Tetragonal MgLa2Y from first principles

The starting structure is a calculated one from the Alexandria database (agm003176364).

How was it computed?
PBEsol: plane-wave DFT (our DFT code), gave the structure
HSE06: hybrid DFT (our DFT code), relaxed for itself
PET-OMAD-S: machine-learned potential, relaxed for itself
OFR2: meta-GGA DFT (VASP), relaxed for itself

Computing times, on virtual CPUs of a shared AMD EPYC server
Method | k-points | One run
PBEsol (our DFT code) | 7×7×10 | 26 s on 1 CPU
OFR2 (VASP) | 7×7×10 | not given
r2SCAN (VASP) | 7×7×10 | not given
HSEsol (our DFT code) | 6×6×8 | 59 s on 4 CPUs
HSE06 (our DFT code) | 6×6×8 | 63 s on 4 CPUs
PET-OMAD-S | n/a | under 1 s on 1 CPU
One run is the wall time to compute the 4-atom cell from scratch, at fixed geometry with those k-points, plus any analysis of its bands, orbitals and charges, which differs between methods.

PBEsol: This metal's shear constants change too much with the k-mesh or smearing to give. The Fermi velocity is from interpolated bands, which at times puts it 10 to 20% too low. HSE06 tends to make a metal's bands too wide and its moments too large, so a GGA is often nearer to measurement. OFR2 is an orbital-free form of r2SCAN, made for metals, which takes the density's Laplacian in place of the kinetic energy density. The density of states is a broadened average over interpolated bands, and can be 20% or more from the value at the Fermi level itself.

Where are the atoms?
data_MgLa2Y
_symmetry_space_group_name_H-M 'P4/mmm'
_symmetry_Int_Tables_number 123
_cell_length_a 5.739
_cell_length_b 5.739
_cell_length_c 3.804
_cell_angle_alpha 90
_cell_angle_beta 90
_cell_angle_gamma 90
loop_
_atom_site_label
_atom_site_fract_x
_atom_site_fract_y
_atom_site_fract_z
Mg1 0 0 0.5
Y1 0.5 0.5 0.5
La1 0 0.5 0

What does the calculation predict?
Property | Method and value
Formation energy (eV/atom) | PBEsol gives 0.002, HSE06 gives −0.015, PET-OMAD-S gives 0.018, OFR2 gives −0.002
Volume per atom (Å³) | PBEsol gives 31.32, HSE06 gives 33.83, PET-OMAD-S gives 31.37, OFR2 gives 32.20
Bulk modulus (GPa) | PBEsol gives 35
Density of states at E_F (states/eV per atom) | PBEsol gives 1.20, HSE06 gives 1.22, OFR2 gives 1.27
Highest phonon at Γ (cm⁻¹) | PBEsol gives 190, HSE06 gives 182, PET-OMAD-S gives 155
Mean Fermi velocity (10⁵ m/s) | PBEsol gives 2.9, HSE06 gives 3.0, OFR2 gives 2.8

It has no band gap in PBEsol, and the states at the Fermi level are mainly La d and Y d. It has none in HSEsol or HSE06 either.

What is known of its stability?
At 0 K, PET-OMAD-S finds it unstable, with imaginary vibration at the zone centre (down to 82i cm⁻¹).